Relaxed structures: CsI

In CsI, every I atom was replaced by Cl or Br. Each began in the structure of CsI, and the atoms and the lattice relaxed within its symmetry.

CsI (P63/mmc), relaxed in HSE06 (our DFT code):
{"group": "P6_3/mmc", "cell": {"a": 5.391, "c": 9.486}, "sites": [["Cs", "2a", 0, 0, 0], ["I", "2c", "1/3", "2/3", 0.25]]}

CsI (P63/mmc), relaxed in PBEsol (GPAW):
{"group": "P6_3/mmc", "cell": {"a": 5.263, "c": 9.301}, "sites": [["Cs", "2a", 0, 0, 0], ["I", "2c", "1/3", "2/3", 0.25]]}

CsI (P63/mmc), relaxed in r2SCAN (our DFT code):
{"group": "P6_3/mmc", "cell": {"a": 5.366, "c": 9.457}, "sites": [["Cs", "2a", 0, 0, 0], ["I", "2c", "1/3", "2/3", 0.25]]}

CsI (P63/mmc), relaxed in LDA (Quantum ESPRESSO):
{"group": "P6_3/mmc", "cell": {"a": 5.118, "c": 9.081}, "sites": [["Cs", "2a", 0, 0, 0], ["I", "2c", "1/3", "2/3", 0.25]]}

CsCl (P63/mmc), relaxed in HSE06 (our DFT code):
{"group": "P6_3/mmc", "cell": {"a": 4.852, "c": 8.547}, "sites": [["Cl", "2c", "1/3", "2/3", 0.25], ["Cs", "2a", 0, 0, 0]]}

CsCl (P63/mmc), relaxed in PBEsol (GPAW):
{"group": "P6_3/mmc", "cell": {"a": 4.74, "c": 8.367}, "sites": [["Cl", "2c", "1/3", "2/3", 0.25], ["Cs", "2a", 0, 0, 0]]}

CsBr (P63/mmc), relaxed in HSE06 (our DFT code):
{"group": "P6_3/mmc", "cell": {"a": 5.069, "c": 8.919}, "sites": [["Br", "2c", "1/3", "2/3", 0.25], ["Cs", "2a", 0, 0, 0]]}

CsBr (P63/mmc), relaxed in PBEsol (GPAW):
{"group": "P6_3/mmc", "cell": {"a": 4.959, "c": 8.742}, "sites": [["Br", "2c", "1/3", "2/3", 0.25], ["Cs", "2a", 0, 0, 0]]}

CsBr (P63/mmc), relaxed in LDA (Quantum ESPRESSO):
{"group": "P6_3/mmc", "cell": {"a": 4.826, "c": 8.518}, "sites": [["Br", "2c", "1/3", "2/3", 0.25], ["Cs", "2a", 0, 0, 0]]}

CsBr (P63/mmc), held on the lattice of CsI, relaxed in HSE06 (our DFT code):
{"group": "P6_3/mmc", "cell": {"a": 5.391, "c": 9.486}, "sites": [["Br", "2c", "1/3", "2/3", 0.25], ["Cs", "2a", 0, 0, 0]]}

CsBr (P63/mmc), held on the lattice of CsI, relaxed in PBEsol (GPAW):
{"group": "P6_3/mmc", "cell": {"a": 5.263, "c": 9.301}, "sites": [["Br", "2c", "1/3", "2/3", 0.25], ["Cs", "2a", 0, 0, 0]]}

CsBr (P63/mmc), held on the lattice of CsI, relaxed in r2SCAN (our DFT code):
{"group": "P6_3/mmc", "cell": {"a": 5.366, "c": 9.457}, "sites": [["Br", "2c", "1/3", "2/3", 0.25], ["Cs", "2a", 0, 0, 0]]}
